Crystal record: RbNaLiP (R3m)

This crystal was modelled from RbNaLiAs (R3m) by replacing As by P.

Method
VASP relaxed the cell in HSE06, with PBE PAW potentials (Li_sv, Na_pv, P, Rb_sv), a 520 eV cutoff, Gaussian smearing of 0.1 eV, 25% exact exchange screened at 0.2 1/Å, and energies, forces and stresses corrected to twice the k-points along each axis by r2SCAN's change. That geometry also served for r2SCAN+rVV10 (VASP). A copy was also relaxed with r2SCAN (VASP) and the machine-learned potential PET-OMat-S.

Computing times, on virtual CPUs of a shared Intel Xeon server
Method | k-points | One run
HSE06 (VASP) | 5×5×5 | 5.5 min on 12 CPUs
r2SCAN (VASP) | 9×9×9 | 3.5 min on 1 CPU
r2SCAN+rVV10 (VASP) | 9×9×9 | 10 min on 1 CPU
mBEEF (VASP) | 9×9×9 | 4.3 min on 1 CPU
HSE12s (VASP) | 5×5×5 | 6.7 min on 6 CPUs
PET-OMat-S | n/a | under 1 s on 1 CPU
One run is the wall time to compute the 4-atom cell from scratch, at fixed geometry with those k-points, plus any analysis of its bands, orbitals and charges, which differs between methods. Semilocal runs correct the energies, forces and stresses of HSE06 (VASP) for a coarse k-mesh, and a single run's time leaves them out.

The formation energy's elemental references include orthorhombic P.

Structure
The crystal is trigonal, R3m (No. 160, hexagonal axes), with a = 4.619 Å, c = 18.498 Å. Its sites are Li 3a (0, 0, 0.5369); Na 3a (0, 0, 0.8193); P 3a (0, 0, 0.2027); Rb 3a (0, 0, 0.9990).

Properties
Property | Method and value
Band gap (eV) | HSE06 gives 0.61, r2SCAN gives 0.37, r2SCAN+rVV10 gives 0.29
Formation energy (eV/atom) | HSE06 gives −0.403, r2SCAN gives −0.485, PET-OMat-S gives −0.373
Volume per atom (Å³) | HSE06 gives 28.48, r2SCAN gives 28.50, PET-OMat-S gives 28.98
Bulk modulus (GPa) | PET-OMat-S gives 15
Shear modulus (GPa) | PET-OMat-S gives 8
Debye temperature from elasticity (K) | PET-OMat-S gives 210
Highest phonon at Γ (cm⁻¹) | PET-OMat-S gives 315

In HSE06 the gap is nearly direct. Local-orbital WC in the program SIESTA disagrees on the band gap, giving 0.02 eV. PBEsol in the program VASP disagrees on the band gap, giving 0.02 eV.

Stability
At 0 K, PBEsol in the program VASP finds no imaginary vibration at the zone centre.